Ca2CoO3 (P-3m1)

Ca2CoO3 was built from Ca2MnO3 (P-3m1) by replacing Mn by Co.

We optimised the atoms and lattice with plane-wave r2SCAN in our DFT code, keeping the symmetry. We then ran PBEsol+SOC (VASP) on the result. For comparison we relaxed it with PBEsol (our DFT code) and the machine-learned potential PET-OMat-S.

Computing times, on virtual CPUs of a shared Intel Xeon server
Method | k-points | One run
r2SCAN (our DFT code) | 13×13×5 | 2.4 min on 1 CPU
PBEsol (our DFT code) | 13×13×5 | 79 s on 1 CPU
PBEsol+SOC (VASP) | 13×13×5 | not given
TASK (VASP) | 13×13×5 | not given
r2SCAN+rVV10 (our DFT code) | 13×13×5 | 91 s on 1 CPU
HSE06 (our DFT code) | 12×12×5 | 3.2 min on 8 CPUs
PET-OMat-S | n/a | under 1 s on 1 CPU
PBEsol+DMFT (w2dynamics) | 18×18×6 | not given
One run is the wall time to compute the 6-atom cell from scratch, at fixed geometry with those k-points, plus any analysis of its bands, orbitals and charges, which differs between methods. DMFT's k-points and times are for primitive cells, which can have fewer atoms, and one run covers its bands and all the iterations of its loop.

r2SCAN often misses the gap of magnetic compounds like this one. The density of states is a broadened average over interpolated bands, and can be 20% or more from the value at the Fermi level itself. Bulk Ca2CoO3 was computed with parallel spins. At its relaxed geometry under PBEsol, the lower of two antiparallel starts ends within 15 meV per magnetic atom, so the true order is left open. A review of the runs doubts the band gap, density of states and formation energy from r2SCAN (our DFT code) and r2SCAN+rVV10 (our DFT code), as the run may have ended in a false, metastable or unconverged electronic or spin state.

The crystal is trigonal (P-3m1). Its primitive cell in extended XYZ format, in Å:
6
Lattice="3.2684 0 0 -1.6342 2.8305 0 0 0 7.7993" pbc="T T T"
O 0 0 3.9
O 0 1.887 6.689
O 1.634 0.943 1.111
Ca 0 1.887 2.486
Ca 1.634 0.943 5.313
Co 0 0 0

Formation energy (eV/atom): r2SCAN gives −2.403, PBEsol gives −2.169
Spin moment per atom (μB): r2SCAN gives 0.50, PBEsol gives 0.50, PBEsol+SOC gives 0.50
Volume per atom (Å³): r2SCAN gives 12.03, PBEsol gives 11.75, PET-OMat-S gives 12.51
Bulk modulus (GPa): PBEsol gives 141, PET-OMat-S gives 119
Density of states at E_F (states/eV per atom): r2SCAN gives 0.85, PBEsol gives 0.76, PBEsol+SOC gives 0.76
Shear modulus (GPa): PBEsol gives 46, PET-OMat-S gives 60
Debye temperature from elasticity (K): PBEsol gives 478, PET-OMat-S gives 546

It has no band gap in r2SCAN, and the states at the Fermi level are mainly Co d. Dynamical mean-field theory (PBEsol+DMFT in w2dynamics; U = 8.1 eV and J = 0.88 eV on Co d; a static U of 8 eV on O p) describes the paramagnet at 600 K. Such results depend on U and J, and a gap is typically 0.6 eV off. The paramagnet is an insulator, whose states are 79% Co d just below the gap and 73% just above. It has a gap of about 4.2 eV and unscreened d moments of up to 2.9 μB.

At 0 K, r2SCAN finds no imaginary vibration at the zone centre.